Crystal record: EuCu4Ag (F-43m)

EuCu4Ag was built from CaPt4Ag (F-43m) by replacing Ca by Eu, then replacing Pt by Cu.

We optimised the atoms and lattice with plane-wave PBEsol in our DFT code, keeping the symmetry. We then ran optB88-vdW+U (VASP; U = 6 eV on Eu f) on the result. For comparison we relaxed it with the hybrid HSE06 (our DFT code).

Computing times, on virtual CPUs of a shared AMD EPYC server
Method | k-points | One run
PBEsol (our DFT code) | 8×8×8 | 44 s on 1 CPU
optB88-vdW+U (VASP) | 8×8×8 | not given
r2SCAN (VASP) | 8×8×8 | not given
HSE12s (our DFT code) | 7×7×7 | 47 s on 12 CPUs
HSE06 (our DFT code) | 7×7×7 | 61 s on 8 CPUs
One run is the wall time to compute the 6-atom cell from scratch, at fixed geometry with those k-points, plus any analysis of its bands, orbitals and charges, which differs between methods.

PBEsol: Without U the 4f levels lie too near the Fermi level. HSE06: An open 4f shell can settle in one of several states, which need not be the lowest. optB88-vdW+U: An open 4f shell can settle in one of several states. HSE06 tends to make a metal's bands too wide and its moments too large, so a GGA is often nearer to measurement. The density of states is a broadened average over interpolated bands, and can be 20% or more from the value at the Fermi level itself. Bulk EuCu4Ag was computed with parallel spins. At its relaxed geometry under PBEsol, the lower of two antiparallel starts ends within 15 meV per magnetic atom, so the true order is left open.

data_EuCu4Ag
_symmetry_space_group_name_H-M 'F-43m'
_symmetry_Int_Tables_number 216
_cell_length_a 7.106
_cell_length_b 7.106
_cell_length_c 7.106
_cell_angle_alpha 90
_cell_angle_beta 90
_cell_angle_gamma 90
loop_
_atom_site_label
_atom_site_fract_x
_atom_site_fract_y
_atom_site_fract_z
Eu1 0 0 0
Ag1 0.25 0.25 0.25
Cu1 0.1238 0.1238 0.6238

Formation energy (eV/atom): PBEsol gives −0.131, HSE06 gives −0.068
Spin moment per atom (μB): PBEsol gives 1.16, HSE06 gives 1.25, optB88-vdW+U gives 1.21
Volume per atom (Å³): PBEsol gives 14.95, HSE06 gives 16.40
Bulk modulus (GPa): PBEsol gives 108
Density of states at E_F (states/eV per atom): PBEsol gives 1.10, HSE06 gives 0.45, optB88-vdW+U gives 0.56

It has no band gap in PBEsol. It has none in HSE12s or HSE06 either.

At 0 K, PBEsol finds no imaginary vibration at the zone centre.